Relaxed structures: CrRh2Sn

In CrRh2Sn, one Cr atom in 8 was replaced by V, Co or Ni. All runs used one cell of 32 atoms, in which the atoms and the lattice relaxed.

CrRh2Sn (P4/mmm), spin-polarized, relaxed in r2SCAN:
{"group": "P4/mmm", "cell": {"a": 4.162, "c": 3.54}, "sites": [["Cr", "1a", 0, 0, 0], ["Rh", "2e", 0, 0.5, 0.5], ["Sn", "1c", 0.5, 0.5, 0]]}

V substituting for Cr in CrRh2Sn (P4/mmm), 1 in 8, spin-polarized, relaxed in r2SCAN:
{"group": "I4/mmm", "cell": {"a": 8.325, "c": 14.17}, "sites": [["Cr", "2b", 0, 0, 0.5], ["Cr", "4c", 0, 0.5, 0], ["Cr", "4d", 0, 0.5, 0.25], ["Cr", "4e", 0, 0, 0.2501], ["Rh", "16n", 0, 0.2475, 0.1231], ["Rh", "16n", 0, 0.25, 0.3745], ["Sn", "8f", 0.25, 0.25, 0.25], ["Sn", "8h", 0.248, 0.248, 0.5], ["V", "2a", 0, 0, 0]]}

V substituting for Cr in CrRh2Sn (P4/mmm), 1 in 8, spin-polarized, relaxed in PBEsol:
{"group": "I4/mmm", "cell": {"a": 8.198, "c": 14.266}, "sites": [["Cr", "2b", 0, 0, 0.5], ["Cr", "4c", 0, 0.5, 0], ["Cr", "4d", 0, 0.5, 0.25], ["Cr", "4e", 0, 0, 0.2501], ["Rh", "16n", 0, 0.2476, 0.1231], ["Rh", "16n", 0, 0.2503, 0.3743], ["Sn", "8f", 0.25, 0.25, 0.25], ["Sn", "8h", 0.2476, 0.2476, 0.5], ["V", "2a", 0, 0, 0]]}

Co substituting for Cr in CrRh2Sn (P4/mmm), 1 in 8, spin-polarized, relaxed in r2SCAN:
{"group": "I4/mmm", "cell": {"a": 8.314, "c": 14.127}, "sites": [["Co", "2a", 0, 0, 0], ["Cr", "2b", 0, 0, 0.5], ["Cr", "4c", 0, 0.5, 0], ["Cr", "4d", 0, 0.5, 0.25], ["Cr", "4e", 0, 0, 0.2499], ["Rh", "16n", 0, 0.2485, 0.1246], ["Rh", "16n", 0, 0.2503, 0.3747], ["Sn", "8f", 0.25, 0.25, 0.25], ["Sn", "8h", 0.249, 0.249, 0]]}

Co substituting for Cr in CrRh2Sn (P4/mmm), 1 in 8, spin-polarized, relaxed in PBEsol:
{"group": "I4/mmm", "cell": {"a": 8.177, "c": 14.232}, "sites": [["Co", "2a", 0, 0, 0], ["Cr", "2b", 0, 0, 0.5], ["Cr", "4c", 0, 0.5, 0], ["Cr", "4d", 0, 0.5, 0.25], ["Cr", "4e", 0, 0, 0.2507], ["Rh", "16n", 0, 0.2486, 0.1256], ["Rh", "16n", 0, 0.2504, 0.3757], ["Sn", "8f", 0.25, 0.25, 0.25], ["Sn", "8h", 0.2464, 0.2464, 0]]}

Ni substituting for Cr in CrRh2Sn (P4/mmm), 1 in 8, spin-polarized, relaxed in r2SCAN (doubtful):
{"group": "I4/mmm", "cell": {"a": 8.282, "c": 14.192}, "sites": [["Cr", "2b", 0, 0, 0.5], ["Cr", "4c", 0, 0.5, 0], ["Cr", "4d", 0, 0.5, 0.25], ["Cr", "4e", 0, 0, 0.2512], ["Ni", "2a", 0, 0, 0], ["Rh", "16n", 0, 0.2488, 0.1255], ["Rh", "16n", 0, 0.25, 0.3764], ["Sn", "8f", 0.25, 0.25, 0.25], ["Sn", "8h", 0.2458, 0.2458, 0]]}

Ni substituting for Cr in CrRh2Sn (P4/mmm), 1 in 8, spin-polarized, relaxed in PBEsol:
{"group": "I4/mmm", "cell": {"a": 8.162, "c": 14.266}, "sites": [["Cr", "2b", 0, 0, 0.5], ["Cr", "4c", 0, 0.5, 0], ["Cr", "4d", 0, 0.5, 0.25], ["Cr", "4e", 0, 0, 0.2517], ["Ni", "2a", 0, 0, 0], ["Rh", "16n", 0, 0.2499, 0.3771], ["Rh", "16n", 0, 0.2501, 0.127], ["Sn", "8f", 0.25, 0.25, 0.25], ["Sn", "8h", 0.2439, 0.2439, 0]]}
